Relaxed structures: Ti2CSb

One point defect at a time was put into Ti2CSb: Ti vacancy; O interstitial. The perfect cell has 28 atoms. Its lattice was held, and the atoms relaxed.

A neutral Ti vacancy in Ti2CSb (R-3m), 28-atom cell, relaxed in r2SCAN:
{"group": "R3", "cell": {"a": 8.554, "c": 20.134}, "sites": [["C", "3a", 0, 0, 0.9995], ["C", "9b", 0.0489, 0.2512, 0.6642], ["C", "9b", 0.1376, 0.7093, 0.0007], ["Sb", "3a", 0, 0, 0.5012], ["Sb", "9b", 0.0487, 0.2381, 0.1668], ["Sb", "9b", 0.1413, 0.7173, 0.4999], ["Ti", "3a", 0, 0, 0.2814], ["Ti", "9b", 0.0436, 0.2379, 0.3858], ["Ti", "9b", 0.0569, 0.237, 0.9453], ["Ti", "9b", 0.1456, 0.7179, 0.7191], ["Ti", "9b", 0.1512, 0.71, 0.2842]]}

A neutral Ti vacancy in Ti2CSb (R-3m), 28-atom cell, relaxed in PBEsol:
{"group": "R3", "cell": {"a": 8.461, "c": 20.052}, "sites": [["C", "3a", 0, 0, 0.9995], ["C", "9b", 0.0487, 0.2496, 0.6648], ["C", "9b", 0.1377, 0.7094, 0.0007], ["Sb", "3a", 0, 0, 0.501], ["Sb", "9b", 0.0503, 0.2384, 0.167], ["Sb", "9b", 0.1434, 0.7171, 0.4994], ["Ti", "3a", 0, 0, 0.2812], ["Ti", "9b", 0.0435, 0.2374, 0.386], ["Ti", "9b", 0.0566, 0.2375, 0.9453], ["Ti", "9b", 0.1457, 0.7177, 0.7193], ["Ti", "9b", 0.1507, 0.7105, 0.2838]]}

A neutral Ti vacancy in Ti2CSb (R-3m), 28-atom cell, relaxed in r2SCAN+rVV10:
{"group": "R3", "cell": {"a": 8.533, "c": 20.061}, "sites": [["C", "3a", 0, 0, 0.0005], ["C", "9b", 0.0428, 0.8044, 0.6659], ["C", "9b", 0.1313, 0.4159, 0.0023], ["Sb", "3a", 0, 0, 0.4989], ["Sb", "9b", 0.0504, 0.8086, 0.167], ["Sb", "9b", 0.1446, 0.4284, 0.4997], ["Ti", "3a", 0, 0, 0.7189], ["Ti", "9b", 0.0435, 0.8177, 0.3827], ["Ti", "9b", 0.0512, 0.8123, 0.9472], ["Ti", "9b", 0.1391, 0.4288, 0.2806], ["Ti", "9b", 0.1529, 0.4295, 0.7216]]}

A neutral O interstitial in Ti2CSb (R-3m), 28-atom cell, relaxed in r2SCAN:
{"group": "R3", "cell": {"a": 8.554, "c": 20.134}, "sites": [["C", "3a", 0, 0, 0.2864], ["C", "9b", 0.0492, 0.2397, 0.9551], ["C", "9b", 0.1474, 0.72, 0.284], ["O", "3a", 0, 0, 0.7213], ["Sb", "3a", 0, 0, 0.818], ["Sb", "9b", 0.0441, 0.2449, 0.4517], ["Sb", "9b", 0.1375, 0.7118, 0.7852], ["Ti", "3a", 0, 0, 0.0059], ["Ti", "3a", 0, 0, 0.5609], ["Ti", "9b", 0.0436, 0.2348, 0.2336], ["Ti", "9b", 0.0464, 0.2277, 0.6711], ["Ti", "9b", 0.1378, 0.7179, 0.5695], ["Ti", "9b", 0.1428, 0.7109, 0.0065]]}

A neutral O interstitial in Ti2CSb (R-3m), 28-atom cell, relaxed in PBEsol:
{"group": "R3", "cell": {"a": 8.461, "c": 20.052}, "sites": [["C", "3a", 0, 0, 0.1378], ["C", "9b", 0.0492, 0.2393, 0.8065], ["C", "9b", 0.1475, 0.7201, 0.1357], ["O", "3a", 0, 0, 0.5722], ["Sb", "3a", 0, 0, 0.6692], ["Sb", "9b", 0.0457, 0.2442, 0.3034], ["Sb", "9b", 0.1389, 0.7133, 0.6369], ["Ti", "3a", 0, 0, 0.4128], ["Ti", "3a", 0, 0, 0.8577], ["Ti", "9b", 0.0436, 0.2352, 0.0849], ["Ti", "9b", 0.0469, 0.229, 0.523], ["Ti", "9b", 0.1375, 0.7179, 0.421], ["Ti", "9b", 0.1428, 0.711, 0.8581]]}

A neutral O interstitial in Ti2CSb (R-3m), 28-atom cell, relaxed in r2SCAN+rVV10:
{"group": "R3", "cell": {"a": 8.533, "c": 20.061}, "sites": [["C", "3a", 0, 0, 0.4264], ["C", "9b", 0.0535, 0.8143, 0.0954], ["C", "9b", 0.143, 0.4271, 0.4244], ["O", "3a", 0, 0, 0.9915], ["Sb", "3a", 0, 0, 0.8948], ["Sb", "9b", 0.0455, 0.8043, 0.5942], ["Sb", "9b", 0.1327, 0.4216, 0.9277], ["Ti", "3a", 0, 0, 0.1521], ["Ti", "3a", 0, 0, 0.7066], ["Ti", "9b", 0.044, 0.8093, 0.3727], ["Ti", "9b", 0.0512, 0.8041, 0.8101], ["Ti", "9b", 0.1421, 0.4319, 0.1461], ["Ti", "9b", 0.1516, 0.4383, 0.7081]]}
